Relaxed structures: Ti2Pt9In

In Ti2Pt9In, a fraction x of the Ti atoms was replaced by Hf. Every composition used one cell of 24 atoms with 4 of these sites, and the atoms and the lattice relaxed.

Ti2Pt9In (P4/mmm), relaxed in r2SCAN (VASP):
{"group": "P4/mmm", "cell": {"a": 3.954, "c": 11.875}, "sites": [["In", "1a", 0, 0, 0], ["Pt", "1c", 0.5, 0.5, 0], ["Pt", "2e", 0, 0.5, 0.5], ["Pt", "2h", 0.5, 0.5, 0.3377], ["Pt", "4i", 0, 0.5, 0.1773], ["Ti", "2g", 0, 0, 0.3329]]}

Ti2Pt9In (P4/mmm), relaxed in PBEsol (VASP):
{"group": "P4/mmm", "cell": {"a": 3.926, "c": 11.803}, "sites": [["In", "1a", 0, 0, 0], ["Pt", "1c", 0.5, 0.5, 0], ["Pt", "2e", 0, 0.5, 0.5], ["Pt", "2h", 0.5, 0.5, 0.3377], ["Pt", "4i", 0, 0.5, 0.1773], ["Ti", "2g", 0, 0, 0.3331]]}

HfTi3Pt18In2 (I4mm), relaxed in PBEsol (VASP):
{"group": "I4mm", "cell": {"a": 5.575, "c": 23.669}, "sites": [["Hf", "2a", 0, 0, 0.1674], ["In", "2a", 0, 0, 0.4988], ["In", "2a", 0, 0, 0], ["Pt", "4b", 0, 0.5, 0.1688], ["Pt", "4b", 0, 0.5, 0.3318], ["Pt", "4b", 0, 0.5, 0.4994], ["Pt", "8c", 0.2475, 0.2475, 0.5872], ["Pt", "8c", 0.2478, 0.2478, 0.7513], ["Pt", "8c", 0.2499, 0.2499, 0.9114], ["Ti", "2a", 0, 0, 0.3337], ["Ti", "2a", 0, 0, 0.6661], ["Ti", "2a", 0, 0, 0.8343]]}

HfTiPt9In (I4/mmm), relaxed in PBEsol (VASP):
{"group": "I4/mmm", "cell": {"a": 5.596, "c": 23.746}, "sites": [["Hf", "4e", 0, 0, 0.1665], ["In", "2a", 0, 0, 0], ["In", "2b", 0, 0, 0.5], ["Pt", "4c", 0, 0.5, 0], ["Pt", "8f", 0.25, 0.25, 0.25], ["Pt", "8g", 0, 0.5, 0.1681], ["Pt", "16m", 0.2474, 0.2474, 0.4129], ["Ti", "4e", 0, 0, 0.3342]]}

Hf3TiPt18In2 (I4mm), relaxed in PBEsol (VASP):
{"group": "I4mm", "cell": {"a": 5.616, "c": 23.813}, "sites": [["Hf", "2a", 0, 0, 0.1669], ["Hf", "2a", 0, 0, 0.3338], ["Hf", "2a", 0, 0, 0.6662], ["In", "2a", 0, 0, 0], ["In", "2a", 0, 0, 0.4987], ["Pt", "4b", 0, 0.5, 0.1681], ["Pt", "4b", 0, 0.5, 0.3325], ["Pt", "4b", 0, 0.5, 0.4994], ["Pt", "8c", 0.2473, 0.2473, 0.9129], ["Pt", "8c", 0.2479, 0.2479, 0.7512], ["Pt", "8c", 0.2499, 0.2499, 0.5857], ["Ti", "2a", 0, 0, 0.8351]]}

Hf2Pt9In (P4/mmm), relaxed in r2SCAN (VASP):
{"group": "P4/mmm", "cell": {"a": 4.009, "c": 12.02}, "sites": [["Hf", "2g", 0, 0, 0.3316], ["In", "1a", 0, 0, 0], ["Pt", "1c", 0.5, 0.5, 0], ["Pt", "2e", 0, 0.5, 0.5], ["Pt", "2h", 0.5, 0.5, 0.335], ["Pt", "4i", 0, 0.5, 0.1716]]}

Hf2Pt9In (P4/mmm), relaxed in PBEsol (VASP):
{"group": "P4/mmm", "cell": {"a": 3.984, "c": 11.948}, "sites": [["Hf", "2g", 0, 0, 0.3318], ["In", "1a", 0, 0, 0], ["Pt", "1c", 0.5, 0.5, 0], ["Pt", "2e", 0, 0.5, 0.5], ["Pt", "2h", 0.5, 0.5, 0.3349], ["Pt", "4i", 0, 0.5, 0.1713]]}
